Relaxed structures: Ba2La2NiTe2O12

One point defect at a time was put into Ba2La2NiTe2O12: La-on-Te antisite; La vacancy; Ni interstitial. The perfect cell has 38 atoms. Its lattice was held, and the atoms relaxed.

A neutral La-on-Te antisite in Ba2La2NiTe2O12 (R-3), 38-atom cell, spin-polarized, relaxed in r2SCAN:
38
Lattice="-5.6952 0 0 -2.8476 -4.9322 0 0 3.2881 18.4548" pbc="T T T"
O -2.526 -3.16 0.992
O -4.321 -1.165 0.992
O -1.696 -0.607 0.992
La -5.695 -3.288 1.171
Te -2.848 -1.644 2.213
O -4.17 -2.608 3.159
O -7.047 -2.308 3.159
O -3.021 -0.017 3.159
Ba -5.695 0 3.56
Ba -5.695 -3.288 5.419
O -8.303 -3.602 5.898
O -4.663 -0.873 5.898
O -1.272 -0.457 5.898
La -2.848 -1.644 6.808
La -5.695 0 8.094
O -4.196 -2.789 8.35
O -6.877 -2.24 8.35
O -3.165 0.096 8.35
Ni -2.848 1.644 9.331
La -2.848 -1.644 10.449
O -5.345 -1.532 10.36
O -1.503 0.463 10.36
O -4.543 1.07 10.36
Te -5.695 0 11.574
O -7.005 -1.002 12.491
O -4.173 -0.633 12.491
O -5.908 1.635 12.491
Ba -2.848 1.644 13.007
Ba -2.848 -1.644 14.71
O -5.489 -1.632 15.25
O -1.516 0.638 15.25
O -4.385 0.994 15.25
Te -5.695 0 16.182
La -2.848 1.644 17.225
O -6.84 -1.042 17.405
O -4.22 -0.47 17.405
O -6.025 1.512 17.405
Ni -2.848 -1.644 18.413

A neutral La-on-Te antisite in Ba2La2NiTe2O12 (R-3), 38-atom cell, spin-polarized, relaxed in PBEsol:
38
Lattice="-5.6774 0 0 -2.8387 -4.9168 0 0 3.2778 18.2648" pbc="T T T"
O -2.484 -3.153 0.96
O -4.327 -1.189 0.96
O -1.705 -0.575 0.96
La -5.677 -3.278 1.16
Te -2.839 -1.639 2.204
O -4.164 -2.625 3.139
O -7 -2.294 3.139
O -3.03 0.002 3.139
Ba -5.677 0 3.575
Ba -5.677 -3.278 5.376
O -8.229 -3.566 5.849
O -4.651 -0.924 5.849
O -1.313 -0.427 5.849
La -2.839 -1.639 6.758
La -5.677 0 7.949
O -4.207 -2.778 8.27
O -6.845 -2.255 8.27
O -3.141 0.116 8.27
Ni -2.839 1.639 9.248
O -5.304 -1.539 10.229
O -1.52 0.446 10.229
O -4.531 1.093 10.229
La -2.839 -1.639 10.342
Te -5.677 0 11.455
O -6.994 -1.018 12.362
O -4.138 -0.631 12.362
O -5.9 1.649 12.362
Ba -2.839 1.639 12.879
Ba -2.839 -1.639 14.591
O -5.458 -1.643 15.07
O -1.533 0.632 15.07
O -4.364 1.011 15.07
Te -5.677 0 16.002
La -2.839 1.639 17.063
O -6.814 -1.068 17.231
O -4.184 -0.451 17.231
O -6.034 1.519 17.231
Ni -2.839 -1.639 18.234

A neutral La vacancy in Ba2La2NiTe2O12 (R-3), 38-atom cell, spin-polarized, relaxed in r2SCAN:
37
Lattice="-5.6952 0 0 -2.8476 -4.9322 0 0 3.2881 18.4548" pbc="T T T"
Ni -5.695 0 0.075
O -2.765 -3.188 1.058
O -4.226 -0.943 1.058
O -1.551 -0.801 1.058
Te -2.848 -1.644 2.226
O -7.186 -2.404 3.3
O -4.184 -2.439 3.3
O -2.868 -0.089 3.3
Ba -5.695 0 3.653
Ba -5.695 -3.288 5.482
O -2.651 -3.277 6.019
O -4.36 -0.998 6.019
O -1.531 -0.657 6.019
Te -2.848 -1.644 6.958
La -5.695 0 8.007
O -4.005 -2.686 8.177
O -7.062 -2.125 8.177
O -3.171 -0.121 8.177
Ni -2.848 1.644 9.226
O -5.363 -1.514 10.236
O -1.477 0.469 10.236
O -4.551 1.045 10.236
La -2.848 -1.644 10.449
Te -5.695 0 11.473
O -7.001 -0.999 12.405
O -4.177 -0.631 12.405
O -5.908 1.631 12.405
Ba -2.848 1.644 13.046
Ba -2.848 -1.644 14.795
O -5.531 -1.621 15.268
O -1.486 0.668 15.268
O -4.374 0.953 15.268
Te -5.695 0 16.269
La -2.848 1.644 17.211
O -6.972 -1.058 17.319
O -4.14 -0.577 17.319
O -5.973 1.635 17.319

A neutral La vacancy in Ba2La2NiTe2O12 (R-3), 38-atom cell, spin-polarized, relaxed in PBEsol:
37
Lattice="-5.6774 0 0 -2.8387 -4.9168 0 0 3.2778 18.2648" pbc="T T T"
Ni -5.677 0 0.104
O -2.74 -3.188 1.016
O -4.229 -0.95 1.016
O -1.547 -0.78 1.016
Te -2.839 -1.639 2.235
O -4.171 -2.48 3.279
O -7.122 -2.372 3.279
O -2.901 -0.064 3.279
Ba -5.677 0 3.473
Ba -5.677 -3.278 5.29
O -2.638 -3.292 5.988
O -4.371 -0.987 5.988
O -1.508 -0.638 5.988
Te -2.839 -1.639 6.88
La -5.677 0 7.926
O -4.002 -2.691 8.168
O -7.024 -2.12 8.168
O -3.168 -0.106 8.168
Ni -2.839 1.639 9.131
O -5.346 -1.534 10.098
O -1.495 0.48 10.098
O -4.515 1.054 10.098
La -2.839 -1.639 10.336
Te -5.677 0 11.38
O -7 -1.004 12.28
O -4.146 -0.643 12.28
O -5.886 1.647 12.28
Ba -2.839 1.639 12.974
Ba -2.839 -1.639 14.743
O -5.509 -1.631 15.086
O -1.497 0.67 15.086
O -4.349 0.961 15.086
Te -5.677 0 16.087
O -6.969 -1.098 17.109
O -4.081 -0.57 17.109
La -2.839 1.639 17.083
O -5.982 1.668 17.109

A neutral Ni interstitial in Ba2La2NiTe2O12 (R-3), 38-atom cell, spin-polarized, relaxed in r2SCAN:
39
Lattice="-5.6952 0 0 -2.8476 -4.9322 0 0 3.2881 18.4548" pbc="T T T"
O -4.398 -1.121 0.899
O -1.691 -0.539 0.875
La -5.726 -3.196 1.033
O -2.556 -3.129 0.998
Te -2.883 -1.513 2.059
O -3.111 0.197 2.961
O -4.149 -2.445 3.223
O -7.116 -2.109 3.207
Ba -5.697 0.079 3.629
Ni -2.85 -1.667 4.612
Ba -5.7 -3.406 5.598
O -4.279 -1.218 6.015
O -1.552 -0.884 6.001
O -8.287 -3.521 6.268
Te -2.818 -1.81 7.168
O -3.145 -0.19 8.223
La -5.671 -0.127 8.195
O -7 -2.2 8.33
O -4.011 -2.781 8.353
Ni -2.839 1.535 9.368
O -1.467 0.34 10.335
O -4.565 0.932 10.318
O -5.35 -1.625 10.414
La -2.84 -1.725 10.569
Te -5.691 -0.078 11.583
O -7.013 -1.043 12.531
O -4.162 -0.683 12.52
O -5.894 1.582 12.475
Ba -2.843 1.606 12.977
Ba -2.859 -1.64 14.705
O -5.503 -1.616 15.206
O -1.54 0.649 15.162
O -4.385 1.009 15.15
Te -5.706 0.043 16.099
La -2.861 1.69 17.112
O -4.234 -0.375 17.345
O -6.047 1.589 17.269
O -6.832 -0.968 17.363
Ni -2.863 -1.569 18.313

A neutral Ni interstitial in Ba2La2NiTe2O12 (R-3), 38-atom cell, spin-polarized, relaxed in PBEsol:
39
Lattice="-5.6774 0 0 -2.8387 -4.9168 0 0 3.2778 18.2648" pbc="T T T"
O -4.399 -1.129 0.885
O -1.67 -0.514 0.872
La -5.703 -3.196 1.015
O -2.52 -3.128 0.965
Te -2.869 -1.514 2.045
O -3.11 0.2 2.961
O -4.132 -2.475 3.212
O -7.078 -2.124 3.206
Ba -5.678 0.071 3.585
Ni -2.84 -1.664 4.563
Ba -5.683 -3.389 5.543
O -4.279 -1.194 5.921
O -1.551 -0.846 5.916
O -8.252 -3.513 6.173
Te -2.815 -1.798 7.087
La -5.659 -0.116 8.118
O -6.964 -2.181 8.25
O -3.164 -0.181 8.161
O -4.013 -2.796 8.261
Ni -2.836 1.536 9.277
O -1.481 0.331 10.211
O -4.566 0.966 10.195
O -5.308 -1.615 10.283
La -2.835 -1.714 10.451
Te -5.676 -0.071 11.474
O -7.002 -1.059 12.412
O -4.128 -0.674 12.402
O -5.892 1.598 12.367
Ba -2.835 1.604 12.831
Ba -2.849 -1.638 14.567
O -5.469 -1.632 15.029
O -1.556 0.64 14.995
O -4.36 1.026 14.984
Te -5.686 0.037 15.922
La -2.849 1.679 16.946
O -6.053 1.581 17.114
O -6.795 -1.001 17.2
O -4.203 -0.365 17.184
Ni -2.849 -1.569 18.119
